Crystal record: Cs2CuNbS4 (Fddd)

Cs2CuNbS4 was derived from Cs2AgNbS4 (Fddd) by replacing Ag by Cu.

How was it computed?
VASP relaxed the cell in HSE06, with PBE PAW potentials (S, Cu, Nb_sv, Cs_sv), a 500 eV cutoff, Gaussian smearing of 0.02 eV, 25% exact exchange screened at 0.2 1/Å, and energies, forces and stresses corrected to twice the k-points along each axis by r2SCAN's change. A copy was also relaxed with r2SCAN (VASP) and the machine-learned potential PET-OMat-S.

Computing times, on virtual CPUs of a shared Intel Xeon server
Method | k-points | One run
HSE06 (VASP) | 2×2×2 | 9.4 min on 16 CPUs
r2SCAN (VASP) | 5×5×5 | 9.7 min on 16 CPUs
PET-OMat-S | n/a | under 1 s on 1 CPU
One run is the wall time to compute the 16-atom cell from scratch, at fixed geometry with those k-points, plus any analysis of its bands, orbitals and charges, which differs between methods. Semilocal runs correct the energies, forces and stresses of HSE06 (VASP) for a coarse k-mesh, and a single run's time leaves them out.

The formation energy's elemental references include the S8 molecule. The HSE06 k-mesh is coarse, which can put its gap about 0.1 eV off.

Where are the atoms?
The crystal is orthorhombic (Fddd). Its primitive cell in POSCAR format:
Cs2CuNbS4
1.0
5.6306 0 0
-2.8153 -7.1871 0
-2.8153 0 -12.6197
S Nb Cu Cs
8 2 2 4
Direct
0.2789 0.1818 0.8979
0.4711 0.3182 0.6021
0.6191 0.8182 0.8979
0.1309 0.6818 0.6021
0.1992 0.8182 0.1021
0.5508 0.6818 0.3979
0.9029 0.1818 0.1021
0.8471 0.3182 0.3979
0.75 0.5 0.5
0 0 0
0.25 0.5 0.5
0.5 0 0
0.9266 0.5 0.8532
0.8234 0 0.6468
0.5734 0.5 0.1468
0.1766 0 0.3532

What does the calculation predict?
Property | Method and value
Band gap (eV) | HSE06 gives 3.08, r2SCAN gives 2.20
Formation energy (eV/atom) | HSE06 gives −1.229, r2SCAN gives −1.315, PET-OMat-S gives −1.116
Volume per atom (Å³) | HSE06 gives 31.92, r2SCAN gives 31.32, PET-OMat-S gives 32.29
Bulk modulus (GPa) | PET-OMat-S gives 16

In HSE06 the gap is indirect; the conduction edge is mainly Nb d.

What is known of its stability?
At 0 K, PET-OMat-S finds no imaginary vibration in a supercell of 64 atoms.